Relaxed structures: InGaAs2

The amount of Ge in strained InGaAs2 was varied, by putting it in place of one Ga atom in cells of 32 and 16 atoms. In each cell the atoms and the lattice normal to the strained plane relaxed.

Ge substituting for Ga in InGaAs2 (P-4m2), under +1.5% of biaxial strain in the (001) plane, 12.5% Ge, relaxed in PBE (GPAW):
{"group": "I-42m", "cell": {"a": 12.098, "c": 11.872}, "sites": [["As", "8i", 0.125, 0.125, 0.6156], ["As", "8i", 0.1263, 0.1263, 0.1172], ["As", "16j", 0.1247, 0.3749, 0.3838], ["Ga", "2b", 0, 0, 0.5], ["Ga", "4c", 0, 0.5, 0], ["Ga", "8i", 0.2491, 0.2491, 0.4985], ["Ge", "2a", 0, 0, 0], ["In", "16j", 0.0015, 0.2505, 0.7494]]}

Ge substituting for Ga in InGaAs2 (P-4m2), under +1.5% of biaxial strain in the (001) plane, 25% Ge, relaxed in PBE (GPAW):
{"group": "I-4m2", "cell": {"a": 8.555, "c": 11.924}, "sites": [["As", "8i", 0, 0.2494, 0.3844], ["As", "8i", 0, 0.2526, 0.8827], ["Ga", "2b", 0, 0, 0.5], ["Ga", "4f", 0, 0.5, 0.002], ["Ge", "2a", 0, 0, 0], ["In", "8h", 0.2478, 0.2522, 0.25]]}
